Relaxed structures: TiSiO4

One point defect at a time was put into TiSiO4: Ti vacancy; Li interstitial. The perfect cell has 24 atoms. Its lattice was held, and the atoms relaxed.

A neutral Ti vacancy in TiSiO4 (I-4), 24-atom cell, spin-polarized, relaxed in PBE (Quantum ESPRESSO):
{"group": "I-4", "cell": {"a": 7.948, "c": 15.897}, "sites": [["O", "8g", 0.09, 0.6811, 0.672], ["O", "8g", 0.1007, 0.1609, 0.4365], ["O", "8g", 0.1079, 0.6514, 0.1841], ["O", "8g", 0.1194, 0.1444, 0.9347], ["Si", "8g", 0.2422, 0.2556, 0.3776], ["Ti", "2a", 0, 0, 0], ["Ti", "2b", 0, 0, 0.5], ["Ti", "2c", 0, 0.5, 0.25]]}

A neutral Li interstitial in TiSiO4 (I-4), 24-atom cell, spin-polarized, relaxed in PBE (Quantum ESPRESSO):
25
Lattice="5.6201 -5.6201 0 -5.6201 -5.6201 0 0 5.6201 -7.9486" pbc="T T T"
O -0.122 -4.203 -7.1
O -0.519 1.359 -7.076
O 0.089 4.375 -7.069
O 0.038 -1.255 -6.966
Li -2.257 1.67 -6.317
Ti 0.06 -2.779 -5.99
Ti 0.201 2.874 -6.014
O 1.749 -3.046 -5.249
O -3.872 -2.931 -5.035
O 4.254 -2.923 -4.891
O -1.232 -2.672 -4.718
Si 2.873 -2.789 -4.048
Si -2.681 -2.74 -3.943
O 2.637 -1.358 -3.304
O -2.932 -1.364 -3.082
O 2.756 -4.008 -2.961
O -2.649 -4.022 -2.922
Ti -2.891 -5.609 -2.089
Ti 2.675 -5.532 -1.975
O -4.407 -5.477 -1.086
O -1.487 -5.881 -0.968
O 4.152 -5.644 -0.931
O 1.169 -5.442 -0.942
Si 5.543 -5.56 -0.074
Si -0.176 -5.587 -0.017
